Crystal record: Y5Ti3N8 (I4/mmm)

This crystal was built from Y5Zr3N8 (R-3m) by replacing Zr by Ti, then rearranging the Y and Ti atoms into a pattern of space group C2/m.

Method
We optimised the atoms and lattice with plane-wave r2SCAN in our DFT code, keeping the symmetry. We then ran the hybrid HSE06 (our DFT code) on the result. For comparison we relaxed it with PBEsol (our DFT code).

Computing times, on virtual CPUs of a shared AMD EPYC server
Method | k-points | One run
r2SCAN (our DFT code) | 6×6×6 | 61 s on 1 CPU
r2SCAN (VASP) | 6×6×6 | not given
PBEsol (our DFT code) | 6×6×6 | 36 s on 1 CPU
r2SCAN+SOC (our DFT code) | 6×6×6 | 2.6 min on 2 CPUs
TM (VASP) | 6×6×6 | not given
HSE06 (our DFT code) | 6×6×6 | 98 s on 8 CPUs
HSE03 (our DFT code) | 6×6×6 | 92 s on 8 CPUs
One run is the wall time to compute the 16-atom cell from scratch, at fixed geometry with those k-points, plus any analysis of its bands, orbitals and charges, which differs between methods.

A machine-learned potential finds that this structure, once disturbed, distorts and gains at least 19 meV per atom. HSE06 tends to make a metal's bands too wide and its moments too large, so a GGA is often nearer to measurement. The density of states is a broadened average over interpolated bands, and can be 20% or more from the value at the Fermi level itself. The k-mesh alone can make changes of about 3% in the density of states, so its trend here is hardly resolved.

Structure
The crystal is tetragonal, I4/mmm (No. 139), with a = 6.603 Å, c = 9.281 Å. Its sites are N 8h (0.240, 0.240, 0), 4e (0, 0, 0.236), 4d (0, 1/2, 1/4); Y 8f (1/4, 1/4, 1/4), 2b (0, 0, 1/2); Ti 4c (0, 1/2, 0), 2a (0, 0, 0).

Properties
Property | Method and value
Formation energy (eV/atom) | r2SCAN gives −1.752, PBEsol gives −1.680
Volume per atom (Å³) | r2SCAN gives 12.65, PBEsol gives 12.35
Bulk modulus (GPa) | PBEsol gives 203
Density of states within 0.4 eV of E_F (states/eV per atom) | r2SCAN gives 0.28, HSE06 gives 0.22, PBEsol gives 0.27
Shear modulus (GPa) | PBEsol gives 146

It has no band gap in r2SCAN, and the states at the Fermi level are mainly Ti d. It has none in HSE06 or HSE03 either. The machine-learned potential SevenNet-0 disagrees on the shear modulus, giving 95 GPa.

Stability
At 0 K, PBEsol finds it unstable, with imaginary vibration at the zone centre (down to 135i cm⁻¹). In r2SCAN another ordering, of space group R-3m, lies 72 meV/atom lower.